Relaxed structures: LiMgBi

In LiMgBi, every Bi atom was replaced by N, As or Sb. Each began in the structure of LiMgBi, and the atoms and the lattice relaxed within its symmetry.

LiMgBi (F-43m), relaxed in PBEsol (VASP):
{"group": "F-43m", "cell": {"a": 6.747}, "sites": [["Bi", "4c", 0.25, 0.25, 0.25], ["Li", "4a", 0, 0, 0], ["Mg", "4b", 0, 0, 0.5]]}

LiMgSb (F-43m), relaxed in PBEsol (VASP):
{"group": "F-43m", "cell": {"a": 6.607}, "sites": [["Li", "4a", 0, 0, 0], ["Mg", "4b", 0, 0, 0.5], ["Sb", "4c", 0.25, 0.25, 0.25]]}

LiMgSb (F-43m), relaxed in LDA (GPAW):
{"group": "F-43m", "cell": {"a": 6.521}, "sites": [["Li", "4a", 0, 0, 0], ["Mg", "4b", 0, 0, 0.5], ["Sb", "4c", 0.25, 0.25, 0.25]]}

LiMgSb (F-43m), held on the lattice of LiMgBi, relaxed in PBEsol (VASP):
{"group": "F-43m", "cell": {"a": 6.747}, "sites": [["Li", "4a", 0, 0, 0], ["Mg", "4b", 0, 0, 0.5], ["Sb", "4c", 0.25, 0.25, 0.25]]}

LiMgSb (F-43m), held on the lattice of LiMgBi, relaxed in LDA (GPAW):
{"group": "F-43m", "cell": {"a": 6.67}, "sites": [["Li", "4a", 0, 0, 0], ["Mg", "4b", 0, 0, 0.5], ["Sb", "4c", 0.25, 0.25, 0.25]]}
